Relaxed structures: TaNbC2

In TaNbC2, every Ta atom was replaced by Al or V. Each began in the structure of TaNbC2, and the atoms and the lattice relaxed within its symmetry.

AlNbC2 (P-6m2), relaxed in PBE (ABINIT):
{"group": "P-6m2", "cell": {"a": 3.595, "c": 4.443}, "sites": [["Al", "1d", "1/3", "2/3", 0.5], ["C", "1c", "1/3", "2/3", 0], ["C", "1f", "2/3", "1/3", 0.5], ["Nb", "1e", "2/3", "1/3", 0]]}

VNbC2 (P-6m2), relaxed in PBEsol (VASP):
{"group": "P-6m2", "cell": {"a": 3.573, "c": 4.243}, "sites": [["C", "1c", "1/3", "2/3", 0], ["C", "1f", "2/3", "1/3", 0.5], ["Nb", "1e", "2/3", "1/3", 0], ["V", "1d", "1/3", "2/3", 0.5]]}

VNbC2 (P-6m2), relaxed in PBE (ABINIT):
{"group": "P-6m2", "cell": {"a": 3.604, "c": 4.282}, "sites": [["C", "1c", "1/3", "2/3", 0], ["C", "1f", "2/3", "1/3", 0.5], ["Nb", "1e", "2/3", "1/3", 0], ["V", "1d", "1/3", "2/3", 0.5]]}

VNbC2 (P-6m2), held on the lattice of TaNbC2, relaxed in PBEsol (VASP):
{"group": "P-6m2", "cell": {"a": 3.681, "c": 4.396}, "sites": [["C", "1c", "1/3", "2/3", 0], ["C", "1f", "2/3", "1/3", 0.5], ["Nb", "1e", "2/3", "1/3", 0], ["V", "1d", "1/3", "2/3", 0.5]]}

VNbC2 (P-6m2), held on the lattice of TaNbC2, relaxed in PBE (ABINIT):
{"group": "P-6m2", "cell": {"a": 3.709, "c": 4.431}, "sites": [["C", "1c", "1/3", "2/3", 0], ["C", "1f", "2/3", "1/3", 0.5], ["Nb", "1e", "2/3", "1/3", 0], ["V", "1d", "1/3", "2/3", 0.5]]}
